Relaxed structures: ScAl3N4

One point defect at a time was put into ScAl3N4: Al vacancy (site 1 of 2); O interstitial. The perfect cell has 64 atoms. Its lattice was held, and the atoms relaxed.

A neutral Al vacancy (site 1 of 2) in ScAl3N4 (Amm2), 64-atom cell, spin-polarized, relaxed in HSE06:
63
Lattice="-6.342 -6.3832 0 6.342 -6.3832 0 0 0 9.0049" pbc="T T T"
Al -1.572 -9.588 0.023
Al 1.572 -9.588 0.023
Sc -1.583 -6.378 0.031
Sc 1.583 -6.378 0.031
Al -1.632 -3.206 0.072
Al 1.632 -3.206 0.072
N -1.59 -11.104 1.172
N 1.59 -11.104 1.172
N -1.591 -8.072 1.19
N 1.591 -8.072 1.19
N -1.592 -4.71 1.223
N 1.592 -4.71 1.223
N -1.581 -1.683 1.188
N 1.581 -1.683 1.188
Al 0 -11.151 2.218
Al -3.181 -7.996 2.246
Al 0 -8.002 2.242
Al 3.181 -7.996 2.246
Al -3.184 -4.77 2.246
Al 3.184 -4.77 2.246
Al 0 -1.61 2.248
Al 0 -4.76 2.269
N 0 -9.581 3.24
N -3.152 -3.193 3.261
N 0 -3.177 3.275
N 3.152 -3.193 3.261
N 0 -12.75 3.368
N -3.158 -6.373 3.353
N 0 -6.385 3.369
N 3.158 -6.373 3.353
Sc -1.586 -9.549 4.484
Sc 1.586 -9.549 4.484
Al -1.585 -6.383 4.512
Al 1.585 -6.383 4.512
Al -4.746 -6.303 4.478
Al 4.746 -6.303 4.478
Sc -1.578 -3.196 4.517
Sc 1.578 -3.196 4.517
N -4.467 -7.82 5.535
N 4.467 -7.82 5.535
N -1.552 -7.889 5.681
N 1.552 -7.889 5.681
N -1.58 -4.879 5.69
N 1.58 -4.879 5.69
N -4.746 -4.83 5.667
N 4.746 -4.83 5.667
Al 0 -11.184 6.732
Al 0 -4.915 6.735
Al 0 -7.987 6.761
Al -3.085 -7.938 6.792
Al 3.085 -7.938 6.792
Al -3.172 -4.799 6.75
Al 3.172 -4.799 6.75
N 0 -12.681 7.76
N -3.14 -6.362 7.77
N 0 -6.442 7.787
N 3.14 -6.362 7.77
N -3.168 -9.562 7.883
N 0 -9.567 7.876
N 3.168 -9.562 7.883
N 0 -3.537 8.094
Sc -4.782 -6.408 8.95
Sc 4.782 -6.408 8.95

A neutral Al vacancy (site 1 of 2) in ScAl3N4 (Amm2), 64-atom cell, spin-polarized, relaxed in PBEsol:
63
Lattice="-6.346 -6.3849 0 6.346 -6.3849 0 0 0 9.0045" pbc="T T T"
Al -1.579 -9.592 0.02
Al 1.579 -9.592 0.02
Sc -1.579 -6.378 0.031
Sc 1.579 -6.378 0.031
Al -1.623 -3.21 0.057
Al 1.623 -3.21 0.057
N -1.588 -11.119 1.164
N 1.588 -11.119 1.164
N -1.593 -8.074 1.187
N 1.593 -8.074 1.187
N -1.592 -4.713 1.225
N 1.592 -4.713 1.225
N -1.579 -1.68 1.179
N 1.579 -1.68 1.179
Al 0 -11.167 2.224
Al -3.186 -7.995 2.246
Al 0 -7.998 2.244
Al 3.186 -7.995 2.246
Al -3.188 -4.777 2.248
Al 3.188 -4.777 2.248
Al 0 -4.76 2.278
Al 0 -1.602 2.253
N 0 -9.587 3.241
N -3.146 -3.196 3.261
N 0 -3.172 3.282
N 3.146 -3.196 3.261
N 0 -12.753 3.371
N -3.161 -6.378 3.351
N 0 -6.386 3.372
N 3.161 -6.378 3.351
Sc -1.593 -9.548 4.477
Sc 1.593 -9.548 4.477
Al -1.589 -6.383 4.51
Al 1.589 -6.383 4.51
Al -4.751 -6.322 4.489
Al 4.751 -6.322 4.489
Sc -1.577 -3.176 4.536
Sc 1.577 -3.176 4.536
N -4.502 -7.825 5.559
N 4.502 -7.825 5.559
N -1.556 -7.895 5.68
N 1.556 -7.895 5.68
N -1.581 -4.879 5.686
N 1.581 -4.879 5.686
N -4.747 -4.823 5.661
N 4.747 -4.823 5.661
Al 0 -11.161 6.703
Al 0 -4.9 6.741
Al -3.171 -4.791 6.75
Al 3.171 -4.791 6.75
Al 0 -8 6.757
Al -3.105 -7.945 6.786
Al 3.105 -7.945 6.786
N 0 -12.684 7.735
N 0 -6.451 7.784
N -3.14 -6.36 7.779
N 3.14 -6.36 7.779
N -3.167 -9.567 7.884
N 0 -9.582 7.879
N 3.167 -9.567 7.884
N 0 -3.537 8.092
Sc -4.775 -6.414 8.952
Sc 4.775 -6.414 8.952

A neutral Al vacancy (site 1 of 2) in ScAl3N4 (Amm2), 64-atom cell, spin-polarized, relaxed in r2SCAN:
63
Lattice="-6.3482 -6.3857 0 6.3482 -6.3857 0 0 0 9.0103" pbc="T T T"
Al -1.577 -9.592 0.02
Al 1.577 -9.592 0.02
Sc -1.582 -6.381 0.029
Sc 1.582 -6.381 0.029
Al -1.629 -3.209 0.066
Al 1.629 -3.209 0.066
N -1.59 -11.108 1.172
N 1.59 -11.108 1.172
N -1.592 -8.079 1.192
N 1.592 -8.079 1.192
N -1.593 -4.709 1.225
N 1.593 -4.709 1.225
N -1.582 -1.688 1.188
N 1.582 -1.688 1.188
Al 0 -11.16 2.222
Al -3.185 -7.998 2.248
Al 0 -8.003 2.245
Al 3.185 -7.998 2.248
Al -3.186 -4.773 2.248
Al 3.186 -4.773 2.248
Al 0 -4.763 2.271
Al 0 -1.608 2.251
N 0 -9.586 3.237
N -3.151 -3.194 3.259
N 0 -3.178 3.273
N 3.151 -3.194 3.259
N 0 -12.754 3.372
N -3.163 -6.377 3.356
N 0 -6.387 3.374
N 3.163 -6.377 3.356
Sc -1.59 -9.551 4.484
Sc 1.59 -9.551 4.484
Al -1.588 -6.385 4.515
Al 1.588 -6.385 4.515
Al -4.752 -6.313 4.486
Al 4.752 -6.313 4.486
Sc -1.577 -3.188 4.527
Sc 1.577 -3.188 4.527
N -4.489 -7.821 5.553
N 4.489 -7.821 5.553
N -1.555 -7.89 5.687
N 1.555 -7.89 5.687
N -1.582 -4.883 5.694
N 1.582 -4.883 5.694
N -4.751 -4.831 5.67
N 4.751 -4.831 5.67
Al 0 -11.179 6.723
Al 0 -4.908 6.741
Al 0 -7.993 6.764
Al -3.097 -7.942 6.793
Al 3.097 -7.942 6.793
Al -3.174 -4.798 6.754
Al 3.174 -4.798 6.754
N 0 -12.688 7.753
N -3.142 -6.364 7.773
N 0 -6.444 7.784
N 3.142 -6.364 7.773
N -3.171 -9.567 7.888
N 0 -9.577 7.882
N 3.171 -9.567 7.888
N 0 -3.532 8.095
Sc -4.781 -6.414 8.957
Sc 4.781 -6.414 8.957

A neutral O interstitial in ScAl3N4 (Amm2), 64-atom cell, relaxed in r2SCAN:
65
Lattice="-6.3482 -6.3857 0 6.3482 -6.3857 0 0 0 9.0103" pbc="T T T"
Al -1.573 -9.6 0.017
Al 1.573 -9.6 0.017
Al -1.594 -3.218 0.023
Al 1.594 -3.218 0.023
N -1.576 -11.125 1.187
N 1.576 -11.125 1.187
N -1.583 -8.071 1.163
N 1.583 -8.071 1.163
N -1.596 -4.718 1.196
N 1.596 -4.718 1.196
N -1.596 -1.716 1.194
N 1.596 -1.716 1.194
Al 0 -11.44 2.154
Al 0 -7.792 2.163
Al 0 -4.754 2.249
Al 0 -1.686 2.246
Al -3.16 -8.022 2.259
Al 3.16 -8.022 2.259
Al -3.18 -4.797 2.267
Al 3.18 -4.797 2.267
N -3.151 -9.599 3.263
N 3.151 -9.599 3.263
N 0 -3.218 3.27
N -3.173 -6.411 3.386
N 3.173 -6.411 3.386
N 0 -6.288 3.386
N 0 -0.146 3.381
O 0 -10.353 3.518
N 0 -8.876 3.588
Al -4.761 -6.426 4.541
Al -1.584 -6.401 4.541
Al 1.584 -6.401 4.541
Al 4.761 -6.426 4.541
Sc -1.59 -3.217 4.504
Sc 1.59 -3.217 4.504
Sc -1.612 -9.585 4.581
Sc 1.612 -9.585 4.581
N -4.762 -7.938 5.71
N -1.612 -7.884 5.749
N 1.612 -7.884 5.749
N 4.762 -7.938 5.71
N -4.756 -4.931 5.731
N -1.592 -4.883 5.707
N 1.592 -4.883 5.707
N 4.756 -4.931 5.731
Al 0 -11.239 6.77
Al -3.185 -7.986 6.78
Al 0 -7.969 6.765
Al 3.185 -7.986 6.78
Al -3.176 -4.832 6.77
Al 0 -4.815 6.761
Al 3.176 -4.832 6.77
Al 0 -1.619 6.766
N -3.181 -6.405 7.773
N 0 -6.388 7.771
N 3.181 -6.405 7.773
N 0 -0.046 7.781
N 0 -9.605 7.88
N -3.178 -3.22 7.899
N 0 -3.218 7.899
N 3.178 -3.22 7.899
Sc -4.752 -6.432 9.005
Sc -1.596 -6.382 8.995
Sc 1.596 -6.382 8.995
Sc 4.752 -6.432 9.005
